Relaxed structures: Sc3Cu2Zn3

One point defect at a time was put into Sc3Cu2Zn3: Zn vacancy; He interstitial. The perfect cell has 24 atoms. Its lattice was held, and the atoms relaxed.

Sc3Cu2Zn3 (P-62m), relaxed in PBEsol:
{"group": "P-62m", "cell": {"a": 6.675, "c": 3.467}, "sites": [["Cu", "2d", "1/3", "2/3", 0.5], ["Sc", "3f", 0, 0.4037, 0], ["Zn", "3g", 0, 0.7671, 0.5]]}

Sc3Cu2Zn3 (P-62m), relaxed in r2SCAN+D3(BJ)-ATM:
{"group": "P-62m", "cell": {"a": 6.692, "c": 3.482}, "sites": [["Cu", "2d", "1/3", "2/3", 0.5], ["Sc", "3f", 0, 0.4031, 0], ["Zn", "3g", 0, 0.7674, 0.5]]}

A neutral Zn vacancy in Sc3Cu2Zn3 (P-62m), 24-atom cell, relaxed in r2SCAN:
23
Lattice="3.3595 -5.8189 -3.5053 -6.7191 0 -3.5053 3.3595 5.8189 -3.5053" pbc="T T T"
Zn -0.755 -1.449 -8.71
Zn 1.633 -0.07 -8.71
Sc -2.67 0.043 -7.074
Sc 1.297 2.334 -7.074
Sc -2.063 -3.519 -6.986
Sc 1.358 -2.352 -7.002
Sc 4.079 0.027 -6.986
Sc -2.024 3.506 -7.008
Cu -3.405 -1.879 -5.328
Zn -0.822 -1.365 -5.348
Zn 1.593 0.029 -5.348
Cu 3.33 2.01 -5.328
Cu -0.019 -3.883 -5.23
Cu 3.372 -1.926 -5.23
Cu -3.312 1.878 -5.228
Cu 0.03 3.808 -5.228
Zn -0.756 1.31 -5.014
Sc 1.285 -2.226 -3.539
Sc -2.773 -0.066 -3.465
Sc 1.443 2.369 -3.465
Zn -0.788 1.365 -1.962
Zn -0.784 -1.319 -1.713
Zn 1.534 0.02 -1.713

A neutral Zn vacancy in Sc3Cu2Zn3 (P-62m), 24-atom cell, relaxed in PBEsol:
23
Lattice="3.3373 -5.7804 -3.4667 -6.6746 0 -3.4667 3.3373 5.7804 -3.4667" pbc="T T T"
Zn -0.744 -1.43 -8.604
Zn 1.61 -0.071 -8.604
Sc -2.64 0.064 -6.993
Sc 1.265 2.318 -6.993
Sc -2.071 -3.514 -6.907
Sc 1.353 -2.344 -6.917
Sc 4.079 0.036 -6.907
Sc -2.005 3.472 -6.931
Cu -3.382 -1.863 -5.282
Zn -0.819 -1.363 -5.279
Zn 1.59 0.028 -5.279
Cu 3.305 1.997 -5.282
Cu -0.034 -3.862 -5.174
Cu 3.362 -1.902 -5.174
Cu -3.301 1.873 -5.154
Cu 0.029 3.795 -5.154
Zn -0.751 1.3 -4.949
Sc 1.287 -2.23 -3.513
Sc -2.765 -0.067 -3.428
Sc 1.441 2.361 -3.428
Zn -0.783 1.356 -1.951
Zn -0.776 -1.315 -1.717
Zn 1.527 0.015 -1.717

A neutral Zn vacancy in Sc3Cu2Zn3 (P-62m), 24-atom cell, relaxed in r2SCAN+D3(BJ)-ATM:
23
Lattice="3.346 -5.7955 -3.4819 -6.6921 0 -3.4819 3.346 5.7955 -3.4819" pbc="T T T"
Zn -0.747 -1.437 -8.652
Zn 1.618 -0.072 -8.652
Sc 1.354 -2.345 -6.954
Sc -2.641 0.056 -7.032
Sc 1.272 2.315 -7.032
Sc -2.012 3.486 -6.964
Sc -2.068 -3.515 -6.935
Sc 4.078 0.033 -6.935
Cu -3.389 -1.865 -5.3
Zn -0.816 -1.359 -5.311
Zn 1.585 0.027 -5.311
Cu 3.31 2.002 -5.3
Cu -0.025 -3.868 -5.192
Cu 3.362 -1.912 -5.192
Cu -3.302 1.87 -5.189
Cu 0.031 3.795 -5.189
Zn -0.751 1.301 -4.971
Sc 1.283 -2.221 -3.517
Sc -2.763 -0.065 -3.439
Sc 1.438 2.36 -3.439
Zn -0.784 1.357 -1.956
Zn -0.778 -1.312 -1.702
Zn 1.525 0.018 -1.702

A neutral He interstitial in Sc3Cu2Zn3 (P-62m), 24-atom cell, relaxed in r2SCAN:
25
Lattice="3.3595 -5.8189 -3.5053 -6.7191 0 -3.5053 3.3595 5.8189 -3.5053" pbc="T T T"
Zn -0.641 -1.353 -8.652
Zn -0.648 1.436 -8.613
Zn 1.597 0.028 -8.153
Sc -1.902 -3.42 -6.922
Sc 1.474 -2.472 -6.929
Sc -2.52 0.033 -6.938
Sc 4.225 0.042 -6.91
Sc 1.486 2.541 -6.915
Sc -1.901 3.486 -6.921
Zn -0.606 -1.36 -5.258
Zn -0.61 1.436 -5.268
Cu 0.08 -3.951 -5.193
Cu 3.471 -1.881 -5.171
Cu -3.278 -1.832 -5.178
Zn 1.687 0.035 -5.19
Cu -3.283 1.907 -5.197
Cu 3.471 1.955 -5.163
Cu 0.073 4.038 -5.204
Sc 1.478 -2.431 -3.456
Sc -2.344 0.04 -3.469
Sc 1.463 2.497 -3.465
He -5.347 0.29 -3.405
Zn 1.638 0.027 -2.169
Zn -0.627 1.406 -1.675
Zn -0.614 -1.319 -1.645

A neutral He interstitial in Sc3Cu2Zn3 (P-62m), 24-atom cell, relaxed in PBEsol:
25
Lattice="3.3373 -5.7804 -3.4667 -6.6746 0 -3.4667 3.3373 5.7804 -3.4667" pbc="T T T"
Zn -0.638 -1.349 -8.54
Zn -0.643 1.427 -8.503
Zn 1.58 0.029 -8.03
Sc 1.475 -2.468 -6.85
Sc -2.512 0.031 -6.866
Sc -1.887 -3.419 -6.846
Sc 4.194 0.041 -6.821
Sc 1.488 2.536 -6.838
Sc -1.888 3.484 -6.844
Zn -0.602 -1.356 -5.221
Zn -0.606 1.43 -5.232
Cu -3.258 1.904 -5.155
Cu 0.083 -3.934 -5.135
Cu 3.449 -1.881 -5.103
Cu -3.255 -1.83 -5.132
Zn 1.68 0.035 -5.131
Cu 3.451 1.954 -5.093
Cu 0.076 4.019 -5.147
Sc 1.462 -2.42 -3.421
Sc -2.328 0.04 -3.448
He -5.321 0.298 -3.361
Sc 1.447 2.486 -3.43
Zn 1.627 0.027 -2.166
Zn -0.624 1.387 -1.654
Zn -0.613 -1.303 -1.628

A neutral He interstitial in Sc3Cu2Zn3 (P-62m), 24-atom cell, relaxed in r2SCAN+D3(BJ)-ATM:
25
Lattice="3.346 -5.7955 -3.4819 -6.6921 0 -3.4819 3.346 5.7955 -3.4819" pbc="T T T"
Zn -0.641 -1.346 -8.586
Zn -0.646 1.429 -8.556
Zn 1.576 0.031 -8.081
Sc -1.894 -3.424 -6.875
Sc 1.475 -2.468 -6.881
Sc -2.514 0.036 -6.892
Sc 4.204 0.041 -6.858
Sc 1.484 2.541 -6.871
Sc -1.895 3.493 -6.875
Cu 0.08 -3.942 -5.161
Zn -0.601 -1.354 -5.239
Zn 1.675 0.037 -5.154
Zn -0.604 1.432 -5.247
Cu -3.269 1.903 -5.166
Cu 0.074 4.03 -5.173
Cu 3.456 -1.876 -5.126
Cu -3.266 -1.824 -5.15
Cu 3.456 1.952 -5.121
Sc -2.32 0.042 -3.455
Sc 1.463 -2.42 -3.434
He -5.302 0.25 -3.38
Sc 1.452 2.491 -3.442
Zn 1.623 0.03 -2.165
Zn -0.622 1.395 -1.652
Zn -0.613 -1.308 -1.629
